Computed properties of Cs2K2ZnBi2 (R-3m)

This crystal was built from Cs2K2ZnSb2 (R-3m) by replacing Sb by Bi.

Structure relaxed by HSE06 in our DFT code. Also run on that structure: TPSS (VASP). Relaxed separately: r2SCAN (our DFT code) and the machine-learned potential SevenNet-0.

Computing times, on virtual CPUs of a shared AMD EPYC server
Method | k-points | One run
HSE06 (our DFT code) | 5×5×5 | 46 s on 6 CPUs
r2SCAN (our DFT code) | 5×5×5 | 63 s on 1 CPU
TPSS (VASP) | 5×5×5 | not given
DD-r2SCANH (VASP) | 3×3×3 | not given
SevenNet-0 | n/a | under 1 s on 1 CPU
One run is the wall time to compute the 7-atom cell from scratch, at fixed geometry with those k-points, plus any analysis of its bands, orbitals and charges, which differs between methods. One run of DD-r2SCANH (VASP) leaves out the run for its permittivity.

Spin-orbit coupling is left out of the properties listed below, though the crystal holds Bi.

Property | Method and value
Band gap (eV) | HSE06 gives 0.94, r2SCAN gives 0.90, TPSS gives 0.66
Formation energy (eV/atom) | HSE06 gives −0.431, r2SCAN gives −0.494, SevenNet-0 gives −0.335
Volume per atom (Å³) | HSE06 gives 50.58, r2SCAN gives 49.68, SevenNet-0 gives 53.28
Bulk modulus (GPa) | SevenNet-0 gives 7
Harmonic-mean electron mass (m_e) | r2SCAN gives 0.230
Harmonic-mean hole mass (m_e) | r2SCAN gives 1.36
Shear modulus (GPa) | SevenNet-0 gives 2
Debye temperature from elasticity (K) | SevenNet-0 gives 72

In HSE06 the gap is indirect. The hybrid DD-r2SCANH in the program VASP disagrees on the band gap, giving 1.50 eV. Local-orbital LDA in the program SIESTA disagrees on the Debye temperature from elasticity, giving 113 K.

At 0 K, HSE06 finds no imaginary vibration at the zone centre.

The crystal is trigonal (R-3m). Its primitive cell in fractional coordinates:
a, b, c = 6.473, 6.473, 10.448 Å; α, β, γ = 108.05°, 108.05°, 60°
K 0.2092 0.2092 0.6275
K 0.7908 0.7908 0.3725
Zn 0 0 0
Bi 0.088 0.088 0.2641
Bi 0.912 0.912 0.7359
Cs 0.3772 0.3772 0.1317
Cs 0.6228 0.6228 0.8683